BaPd2SbBi (Pmm2)

The starting structure is that of SrPd2Bi2 (P4/nmm), with Sr replaced by Ba and half of the Bi replaced by Sb in one ordered arrangement.

We optimised the atoms and lattice with plane-wave PBE, keeping the symmetry. For comparison we relaxed it with the machine-learned potential SevenNet-0.

Computing times, on virtual CPUs of a shared Intel Xeon (Granite Rapids) server
Method | k-points | One run
PBE | 7×7×3 | 97 s on 1 CPU
r2SCAN | 7×7×3 | 5.3 min on 1 CPU
SevenNet-0 | n/a | under 1 s on 1 CPU
One run is the wall time to compute the 10-atom cell from scratch, at fixed geometry with those k-points, plus any analysis of its bands, orbitals and charges, which differs between methods.

The density of states is a broadened average over interpolated bands, and can be 20% or more from the value at the Fermi level itself.

Property | Method and value
Formation energy (eV/atom) | PBE gives −0.716, SevenNet-0 gives −0.740
Volume per atom (Å³) | PBE gives 26.05, SevenNet-0 gives 26.24
Density of states at E_F (states/eV per atom) | PBE gives 0.56
Highest phonon at Γ (cm⁻¹) | PBE gives 154, SevenNet-0 gives 155

It has no band gap in PBE.

At 0 K, PBE finds it unstable, with imaginary vibration at the zone centre (down to 29i cm⁻¹).

The crystal is orthorhombic (Pmm2). Its primitive cell in fractional coordinates:
a, b, c = 4.869, 4.878, 10.969 Å; α, β, γ = 90°, 90°, 90°
Pd 0 0 0.0071
Pd 0.5 0.5 0.0073
Pd 0 0.5 0.6211
Pd 0.5 0 0.3694
Sb 0.5 0.5 0.498
Sb 0.5 0 0.122
Ba 0 0.5 0.2414
Ba 0.5 0 0.7586
Bi 0 0 0.4981
Bi 0 0.5 0.8772